Relaxed structures: NaCl

The outermost plane of Na on both faces of a (001) film of NaCl was replaced by Li, K or Ag. The film has 10 atoms in its cell. They relaxed, at the in-plane lattice that an earlier step gave it.

A (001) film of NaCl, about 14 Å thick, relaxed in PBEsol (GPAW):
10
Lattice="3.9672 0 0 0 3.9672 0 0 0 24.1886" pbc="T T F"
Cl 0 0 6.455
Na 1.984 1.984 6.555
Na 0 0 9.274
Cl 1.984 1.984 9.305
Cl 0 0 12.094
Na 1.984 1.984 12.094
Na 0 0 14.915
Cl 1.984 1.984 14.884
Na 1.984 1.984 17.634
Cl 0 0 17.733

A (001) film of NaCl, about 14 Å thick, relaxed in LDA (SIESTA):
10
Lattice="3.9672 0 0 0 3.9672 0 0 0 24.1886" pbc="T T F"
Cl 0 0 6.621
Na 1.984 1.984 6.701
Na 0 0 9.357
Cl 1.984 1.984 9.385
Cl 0 0 12.094
Na 1.984 1.984 12.094
Na 0 0 14.832
Cl 1.984 1.984 14.804
Na 1.984 1.984 17.487
Cl 0 0 17.568

A (001) film of NaCl, about 14 Å thick, with Li for the outermost Na, relaxed in PBEsol (GPAW):
10
Lattice="3.9672 0 0 0 3.9672 0 0 0 24.2937" pbc="T T F"
Cl 0 0 6.666
Li 1.984 1.984 6.891
Na 0 0 9.344
Cl 1.984 1.984 9.34
Cl 0 0 12.147
Na 1.984 1.984 12.147
Na 0 0 14.95
Cl 1.984 1.984 14.953
Li 1.984 1.984 17.403
Cl 0 0 17.627

A (001) film of NaCl, about 14 Å thick, with Li for the outermost Na, relaxed in LDA (SIESTA):
10
Lattice="3.9672 0 0 0 3.9672 0 0 0 24.2937" pbc="T T F"
Cl 0 0 6.797
Li 1.984 1.984 6.99
Na 0 0 9.424
Cl 1.984 1.984 9.419
Cl 0 0 12.147
Na 1.984 1.984 12.147
Na 0 0 14.87
Cl 1.984 1.984 14.875
Li 1.984 1.984 17.304
Cl 0 0 17.497

A (001) film of NaCl, about 14 Å thick, with K for the outermost Na, relaxed in PBEsol (GPAW):
10
Lattice="3.9672 0 0 0 3.9672 0 0 0 24.2937" pbc="T T F"
K 1.984 1.984 6.286
Cl 0 0 6.427
Na 0 0 9.339
Cl 1.984 1.984 9.356
Cl 0 0 12.147
Na 1.984 1.984 12.147
Cl 1.984 1.984 14.938
Na 0 0 14.955
Cl 0 0 17.866
K 1.984 1.984 18.008

A (001) film of NaCl, about 14 Å thick, with K for the outermost Na, relaxed in LDA (SIESTA):
10
Lattice="3.9672 0 0 0 3.9672 0 0 0 24.2937" pbc="T T F"
K 1.984 1.984 6.465
Cl 0 0 6.617
Na 0 0 9.415
Cl 1.984 1.984 9.436
Cl 0 0 12.147
Na 1.984 1.984 12.147
Na 0 0 14.879
Cl 1.984 1.984 14.858
Cl 0 0 17.677
K 1.984 1.984 17.829

A (001) film of NaCl, about 14 Å thick, with Ag for the outermost Na, relaxed in PBEsol (GPAW):
10
Lattice="3.9672 0 0 0 3.9672 0 0 0 24.2937" pbc="T T F"
Cl 0 0 6.517
Ag 1.984 1.984 6.724
Na 0 0 9.284
Cl 1.984 1.984 9.366
Cl 0 0 12.147
Na 1.984 1.984 12.147
Cl 1.984 1.984 14.928
Na 0 0 15.01
Ag 1.984 1.984 17.57
Cl 0 0 17.777

A (001) film of NaCl, about 14 Å thick, with Ag for the outermost Na, relaxed in LDA (SIESTA):
10
Lattice="3.9672 0 0 0 3.9672 0 0 0 24.2937" pbc="T T F"
Cl 0 0 6.655
Ag 1.984 1.984 6.867
Na 0 0 9.355
Cl 1.984 1.984 9.457
Cl 0 0 12.147
Na 1.984 1.984 12.147
Cl 1.984 1.984 14.836
Na 0 0 14.938
Ag 1.984 1.984 17.427
Cl 0 0 17.639
